Monoclinic In2GaAlS6 from first principles

The starting structure is a calculated one from the Alexandria database (agm004979792).

Structure relaxed by HSE06 in a DFT program. Relaxed separately: r2SCAN, the machine-learned potential PET-OMAD-S and r2SCAN+rVV10.

Computing times, on virtual CPUs of a shared AMD EPYC server
Method | k-points | One run
HSE06 | 3×3×5 | 76 s on 4 CPUs
r2SCAN | 3×3×5 | 2.5 min on 1 CPU
r2SCAN+rVV10 | 3×3×5 | 81 s on 2 CPUs
HSE03 | 2×2×3 | 2.5 min on 2 CPUs
PET-OMAD-S | n/a | 1.1 s on 1 CPU
One run is the wall time to compute the 20-atom cell from scratch, at fixed geometry with those k-points, plus any analysis of its bands, orbitals and charges, which differs between methods. Semilocal runs correct the energies, forces and stresses of HSE03 for a coarse k-mesh, and a single run's time leaves them out.

The formation energy's elemental references include the S8 molecule.

Monoclinic, C2/c (No. 15), with a = 11.620 Å, b = 15.690 Å, c = 6.006 Å, β = 121.1°
Al 4e (0, 0.3237, 1/4)
S 8f (0.1092, 0.4057, 0.108), 8f (0.1298, 0.0760, 0.152), 8f (0.3707, 0.2501, 0.377)
Ga 4e (0, 0.6815, 1/4)
In 8f (0.1302, 0.0836, 0.575)

Al has 4 S at 2.26 to 2.27 Å; In has 5 S at 2.54 to 2.62 Å; Ga has 4 S at 2.28 to 2.30 Å.

At 0 K, PBEsol in a DFT program finds no imaginary vibration at the zone centre.

Band gap (eV): HSE06 gives 2.31, r2SCAN gives 1.74, r2SCAN+rVV10 gives 1.65
Formation energy (eV/atom): HSE06 gives −0.796, r2SCAN gives −0.875, PET-OMAD-S gives −0.691, r2SCAN+rVV10 gives −0.924
Volume per atom (Å³): HSE06 gives 23.44, r2SCAN gives 23.09, PET-OMAD-S gives 22.29, r2SCAN+rVV10 gives 22.44
Bulk modulus (GPa): PET-OMAD-S gives 31
Harmonic-mean electron mass (m_e): r2SCAN gives 0.358, r2SCAN+rVV10 gives 0.660
Harmonic-mean hole mass (m_e): r2SCAN gives 2.52, r2SCAN+rVV10 gives 1.99

In HSE06 the gap is direct.